Relaxed structures: InGeTe2

A uniaxial stress strained InGeTe2 along [1-100]. Positive strain is tensile. Indices refer to the conventional cell of the ordered crystal (R-3m). The atoms and the rest of the lattice relaxed, so that the only stress is the imposed one.

InGeTe2 (R-3m), relaxed in optB88-vdW (VASP):
{"group": "R-3m", "cell": {"a": 4.361, "c": 21.374}, "sites": [["Ge", "3b", 0, 0, 0.5], ["In", "3a", 0, 0, 0], ["Te", "6c", 0, 0, 0.2457]]}

InGeTe2 (R-3m), relaxed in r2SCAN+SOC (our DFT code):
{"group": "R-3m", "cell": {"a": 4.312, "c": 21.158}, "sites": [["Ge", "3b", 0, 0, 0.5], ["In", "3a", 0, 0, 0], ["Te", "6c", 0, 0, 0.246]]}

InGeTe2 (R-3m), relaxed in LDA (CP2K):
{"group": "R-3m", "cell": {"a": 4.248, "c": 20.755}, "sites": [["Ge", "3b", 0, 0, 0.5], ["In", "3a", 0, 0, 0], ["Te", "6c", 0, 0, 0.246]]}

InGeTe2 (R-3m), -1% uniaxial strain along [1-100], relaxed in r2SCAN (our DFT code):
{"group": "C2/m", "cell": {"a": 7.387, "b": 4.319, "c": 7.506, "beta": 109.38}, "sites": [["Ge", "2d", 0, 0.5, 0.5], ["In", "2a", 0, 0, 0], ["Te", "4i", 0.2456, 0, 0.7381]]}

InGeTe2 (R-3m), -1% uniaxial strain along [1-100], relaxed in PBEsol (our DFT code):
{"group": "C2/m", "cell": {"a": 7.316, "b": 4.277, "c": 7.41, "beta": 109.49}, "sites": [["Ge", "2d", 0, 0.5, 0.5], ["In", "2a", 0, 0, 0], ["Te", "4i", 0.245, 0, 0.7364]]}

InGeTe2 (R-3m), -1% uniaxial strain along [1-100], relaxed in r2SCAN+SOC (our DFT code):
{"group": "C2/m", "cell": {"a": 7.393, "b": 4.323, "c": 7.508, "beta": 109.41}, "sites": [["Ge", "2d", 0, 0.5, 0.5], ["In", "2a", 0, 0, 0], ["Te", "4i", 0.2455, 0, 0.7379]]}

InGeTe2 (R-3m), -1% uniaxial strain along [1-100], relaxed in LDA (CP2K):
{"group": "C2/m", "cell": {"a": 7.285, "b": 4.258, "c": 7.375, "beta": 109.5}, "sites": [["Ge", "2d", 0, 0.5, 0.5], ["In", "2a", 0, 0, 0], ["Te", "4i", 0.2456, 0, 0.7379]]}

InGeTe2 (R-3m), -0.5% uniaxial strain along [1-100], relaxed in r2SCAN (our DFT code):
{"group": "C2/m", "cell": {"a": 7.425, "b": 4.314, "c": 7.492, "beta": 109.4}, "sites": [["Ge", "2d", 0, 0.5, 0.5], ["In", "2a", 0, 0, 0], ["Te", "4i", 0.2458, 0, 0.7381]]}

InGeTe2 (R-3m), -0.5% uniaxial strain along [1-100], relaxed in PBEsol (our DFT code):
{"group": "C2/m", "cell": {"a": 7.353, "b": 4.272, "c": 7.391, "beta": 109.5}, "sites": [["Ge", "2d", 0, 0.5, 0.5], ["In", "2a", 0, 0, 0], ["Te", "4i", 0.2452, 0, 0.7363]]}

InGeTe2 (R-3m), -0.5% uniaxial strain along [1-100], relaxed in r2SCAN+SOC (our DFT code):
{"group": "C2/m", "cell": {"a": 7.431, "b": 4.317, "c": 7.493, "beta": 109.42}, "sites": [["Ge", "2d", 0, 0.5, 0.5], ["In", "2a", 0, 0, 0], ["Te", "4i", 0.2457, 0, 0.7379]]}

InGeTe2 (R-3m), -0.5% uniaxial strain along [1-100], relaxed in LDA (CP2K):
{"group": "C2/m", "cell": {"a": 7.322, "b": 4.254, "c": 7.357, "beta": 109.51}, "sites": [["Ge", "2d", 0, 0.5, 0.5], ["In", "2a", 0, 0, 0], ["Te", "4i", 0.2458, 0, 0.7379]]}

InGeTe2 (R-3m), +0.5% uniaxial strain along [1-100], relaxed in r2SCAN (our DFT code):
{"group": "C2/m", "cell": {"a": 7.499, "b": 4.303, "c": 7.465, "beta": 109.46}, "sites": [["Ge", "2d", 0, 0.5, 0.5], ["In", "2a", 0, 0, 0], ["Te", "4i", 0.2462, 0, 0.738]]}

InGeTe2 (R-3m), +0.5% uniaxial strain along [1-100], relaxed in PBEsol (our DFT code):
{"group": "C2/m", "cell": {"a": 7.427, "b": 4.262, "c": 7.356, "beta": 109.53}, "sites": [["Ge", "2d", 0, 0.5, 0.5], ["In", "2a", 0, 0, 0], ["Te", "4i", 0.2456, 0, 0.7362]]}

InGeTe2 (R-3m), +0.5% uniaxial strain along [1-100], relaxed in r2SCAN+SOC (our DFT code):
{"group": "C2/m", "cell": {"a": 7.505, "b": 4.306, "c": 7.466, "beta": 109.47}, "sites": [["Ge", "2d", 0, 0.5, 0.5], ["In", "2a", 0, 0, 0], ["Te", "4i", 0.2462, 0, 0.7378]]}

InGeTe2 (R-3m), +0.5% uniaxial strain along [1-100], relaxed in LDA (CP2K):
{"group": "C2/m", "cell": {"a": 7.395, "b": 4.243, "c": 7.324, "beta": 109.54}, "sites": [["Ge", "2d", 0, 0.5, 0.5], ["In", "2a", 0, 0, 0], ["Te", "4i", 0.2461, 0, 0.7378]]}

InGeTe2 (R-3m), +1% uniaxial strain along [1-100], relaxed in r2SCAN (our DFT code):
{"group": "C2/m", "cell": {"a": 7.537, "b": 4.297, "c": 7.452, "beta": 109.49}, "sites": [["Ge", "2d", 0, 0.5, 0.5], ["In", "2a", 0, 0, 0], ["Te", "4i", 0.2465, 0, 0.7379]]}

InGeTe2 (R-3m), +1% uniaxial strain along [1-100], relaxed in PBEsol (our DFT code):
{"group": "C2/m", "cell": {"a": 7.464, "b": 4.256, "c": 7.34, "beta": 109.55}, "sites": [["Ge", "2d", 0, 0.5, 0.5], ["In", "2a", 0, 0, 0], ["Te", "4i", 0.2458, 0, 0.7361]]}

InGeTe2 (R-3m), +1% uniaxial strain along [1-100], relaxed in optB88-vdW (VASP):
{"group": "C2/m", "cell": {"a": 7.629, "b": 4.35, "c": 7.527, "beta": 109.51}, "sites": [["Ge", "2d", 0, 0.5, 0.5], ["In", "2a", 0, 0, 0], ["Te", "4i", 0.2461, 0, 0.737]]}

InGeTe2 (R-3m), +1% uniaxial strain along [1-100], relaxed in r2SCAN+SOC (our DFT code):
{"group": "C2/m", "cell": {"a": 7.543, "b": 4.3, "c": 7.453, "beta": 109.5}, "sites": [["Ge", "2d", 0, 0.5, 0.5], ["In", "2a", 0, 0, 0], ["Te", "4i", 0.2464, 0, 0.7378]]}

InGeTe2 (R-3m), +1% uniaxial strain along [1-100], relaxed in HSE06 (our DFT code):
{"group": "C2/m", "cell": {"a": 7.546, "b": 4.304, "c": 7.377, "beta": 109.81}, "sites": [["Ge", "2d", 0, 0.5, 0.5], ["In", "2a", 0, 0, 0], ["Te", "4i", 0.2461, 0, 0.7369]]}

InGeTe2 (R-3m), +1% uniaxial strain along [1-100], relaxed in LDA (CP2K):
{"group": "C2/m", "cell": {"a": 7.432, "b": 4.238, "c": 7.308, "beta": 109.55}, "sites": [["Ge", "2d", 0, 0.5, 0.5], ["In", "2a", 0, 0, 0], ["Te", "4i", 0.2463, 0, 0.7378]]}

InGeTe2 (R-3m), +1% uniaxial strain along [1-100], other dimensions held, relaxed in r2SCAN (our DFT code):
{"group": "C2/m", "cell": {"a": 7.537, "b": 4.308, "c": 7.487, "beta": 109.61}, "sites": [["Ge", "2d", 0, 0.5, 0.5], ["In", "2a", 0, 0, 0], ["Te", "4i", 0.2465, 0, 0.7379]]}

InGeTe2 (R-3m), +1% uniaxial strain along [1-100], other dimensions held, relaxed in PBEsol (our DFT code):
{"group": "C2/m", "cell": {"a": 7.464, "b": 4.267, "c": 7.382, "beta": 109.7}, "sites": [["Ge", "2d", 0, 0.5, 0.5], ["In", "2a", 0, 0, 0], ["Te", "4i", 0.246, 0, 0.7361]]}

InGeTe2 (R-3m), +1% uniaxial strain along [1-100], other dimensions held, relaxed in r2SCAN+SOC (our DFT code):
{"group": "C2/m", "cell": {"a": 7.543, "b": 4.312, "c": 7.487, "beta": 109.62}, "sites": [["Ge", "2d", 0, 0.5, 0.5], ["In", "2a", 0, 0, 0], ["Te", "4i", 0.2465, 0, 0.7377]]}

InGeTe2 (R-3m), +1% uniaxial strain along [1-100], other dimensions held, relaxed in LDA (CP2K):
{"group": "C2/m", "cell": {"a": 7.432, "b": 4.248, "c": 7.348, "beta": 109.7}, "sites": [["Ge", "2d", 0, 0.5, 0.5], ["In", "2a", 0, 0, 0], ["Te", "4i", 0.2465, 0, 0.7378]]}
